Relaxed structures: CsYO2

In CsYO2, every Cs atom was replaced by K or Rb. Each began in the structure of CsYO2, and the atoms and the lattice relaxed within its symmetry.

CsYO2 (P63/mmc), relaxed in r2SCAN (VASP):
{"group": "P6_3/mmc", "cell": {"a": 3.537, "c": 13.668}, "sites": [["Cs", "2c", "1/3", "2/3", 0.25], ["O", "4f", "1/3", "2/3", 0.5821], ["Y", "2a", 0, 0, 0]]}

CsYO2 (P63/mmc), relaxed in TM (VASP):
{"group": "P6_3/mmc", "cell": {"a": 3.528, "c": 13.609}, "sites": [["Cs", "2c", "1/3", "2/3", 0.25], ["O", "4f", "1/3", "2/3", 0.583], ["Y", "2a", 0, 0, 0]]}

KYO2 (P63/mmc), relaxed in TM (VASP):
{"group": "P6_3/mmc", "cell": {"a": 3.448, "c": 12.416}, "sites": [["K", "2c", "1/3", "2/3", 0.25], ["O", "4f", "1/3", "2/3", 0.5936], ["Y", "2a", 0, 0, 0]]}

RbYO2 (P63/mmc), relaxed in PBEsol (Quantum ESPRESSO):
{"group": "P6_3/mmc", "cell": {"a": 3.457, "c": 12.864}, "sites": [["O", "4f", "1/3", "2/3", 0.5884], ["Rb", "2c", "1/3", "2/3", 0.25], ["Y", "2a", 0, 0, 0]]}

RbYO2 (P63/mmc), held on the lattice of CsYO2, relaxed in r2SCAN (VASP):
{"group": "P6_3/mmc", "cell": {"a": 3.537, "c": 13.667}, "sites": [["O", "4f", "1/3", "2/3", 0.5846], ["Rb", "2c", "1/3", "2/3", 0.25], ["Y", "2a", 0, 0, 0]]}

RbYO2 (P63/mmc), held on the lattice of CsYO2, relaxed in PBEsol (Quantum ESPRESSO):
{"group": "P6_3/mmc", "cell": {"a": 3.501, "c": 13.473}, "sites": [["O", "4f", "1/3", "2/3", 0.5854], ["Rb", "2c", "1/3", "2/3", 0.25], ["Y", "2a", 0, 0, 0]]}

RbYO2 (P63/mmc), held on the lattice of CsYO2, relaxed in TM (VASP):
{"group": "P6_3/mmc", "cell": {"a": 3.528, "c": 13.609}, "sites": [["O", "4f", "1/3", "2/3", 0.5855], ["Rb", "2c", "1/3", "2/3", 0.25], ["Y", "2a", 0, 0, 0]]}
